Relaxed structures: BaTiO3

One point defect at a time was put into strained BaTiO3: Ti vacancy; Ba vacancy. The perfect cell has 35 atoms. Its lattice was held, and the atoms relaxed.

BaTiO3 (R3m), under +1.2% of biaxial strain in the (0001) plane, relaxed in PBE (VASP):
{"group": "R3m", "cell": {"a": 5.794, "c": 7.042}, "sites": [["Ba", "3a", 0, 0, 0.0039], ["O", "9b", 0.171, 0.342, 0.3162], ["Ti", "3a", 0, 0, 0.5185]]}

A neutral Ti vacancy in BaTiO3 (R3m), under +1.2% of biaxial strain in the (0001) plane, 35-atom cell, spin-polarized, relaxed in PBE (VASP):
{"group": "R3", "cell": {"a": 15.33, "c": 7.042}, "sites": [["Ba", "3a", 0, 0, 0.9973], ["Ba", "9b", 0.0449, 0.8167, 0.6574], ["Ba", "9b", 0.151, 0.4397, 0.0039], ["O", "9b", 0.0031, 0.5048, 0.9898], ["O", "9b", 0.0244, 0.8932, 0.2987], ["O", "9b", 0.0262, 0.4025, 0.333], ["O", "9b", 0.0679, 0.7124, 0.9733], ["O", "9b", 0.073, 0.2206, 0.9905], ["O", "9b", 0.1354, 0.0304, 0.6849], ["O", "9b", 0.1899, 0.7425, 0.6595], ["Ti", "9b", 0.0473, 0.8061, 0.1661], ["Ti", "9b", 0.137, 0.4304, 0.5038]]}

A neutral Ba vacancy in BaTiO3 (R3m), under +1.2% of biaxial strain in the (0001) plane, 35-atom cell, spin-polarized, relaxed in PBE (VASP):
{"group": "R3", "cell": {"a": 15.33, "c": 7.042}, "sites": [["Ba", "9b", 0.0466, 0.8088, 0.6709], ["Ba", "9b", 0.1431, 0.4299, 0.9998], ["O", "9b", 0.0021, 0.503, 0.9798], ["O", "9b", 0.0186, 0.4047, 0.3109], ["O", "9b", 0.0255, 0.9016, 0.329], ["O", "9b", 0.0702, 0.2174, 0.985], ["O", "9b", 0.0728, 0.7104, 0.9778], ["O", "9b", 0.1185, 0.0236, 0.6496], ["O", "9b", 0.1902, 0.7407, 0.6522], ["Ti", "3a", 0, 0, 0.5262], ["Ti", "9b", 0.0468, 0.8149, 0.1825], ["Ti", "9b", 0.1484, 0.4348, 0.5182]]}
